Relaxed structures: ZrTi3O8

In ZrTi3O8, every Ti atom was replaced by Si or Hf. Each began in the structure of ZrTi3O8, and the atoms and the lattice relaxed within its symmetry.

ZrSi3O8 (C222), unstable to distortion according to a learned potential, relaxed in PBEsol (VASP):
{"group": "C222", "cell": {"a": 5.122, "b": 9.069, "c": 5.158}, "sites": [["O", "4g", 0, 0.214, 0], ["O", "4h", 0, 0.2733, 0.5], ["O", "8l", 0.2344, 0.054, 0.7725], ["Si", "2a", 0, 0, 0], ["Si", "4k", 0.25, 0.25, 0.7634], ["Zr", "2c", 0, 0.5, 0.5]]}

ZrHf3O8 (C222), relaxed in PBEsol (VASP):
{"group": "C222", "cell": {"a": 5.628, "b": 10.512, "c": 5.628}, "sites": [["Hf", "2a", 0, 0, 0], ["Hf", "4k", 0.25, 0.25, 0.7505], ["O", "4g", 0, 0.2022, 0], ["O", "4h", 0, 0.2962, 0.5], ["O", "8l", 0.2491, 0.0489, 0.7514], ["Zr", "2c", 0, 0.5, 0.5]]}

ZrHf3O8 (C222), held on the lattice of ZrTi3O8, relaxed in PBEsol (VASP):
{"group": "C222", "cell": {"a": 5.405, "b": 9.893, "c": 5.414}, "sites": [["Hf", "2a", 0, 0, 0], ["Hf", "4k", 0.25, 0.25, 0.7505], ["O", "4g", 0, 0.2075, 0], ["O", "4h", 0, 0.2906, 0.5], ["O", "8l", 0.2495, 0.0433, 0.7512], ["Zr", "2c", 0, 0.5, 0.5]]}
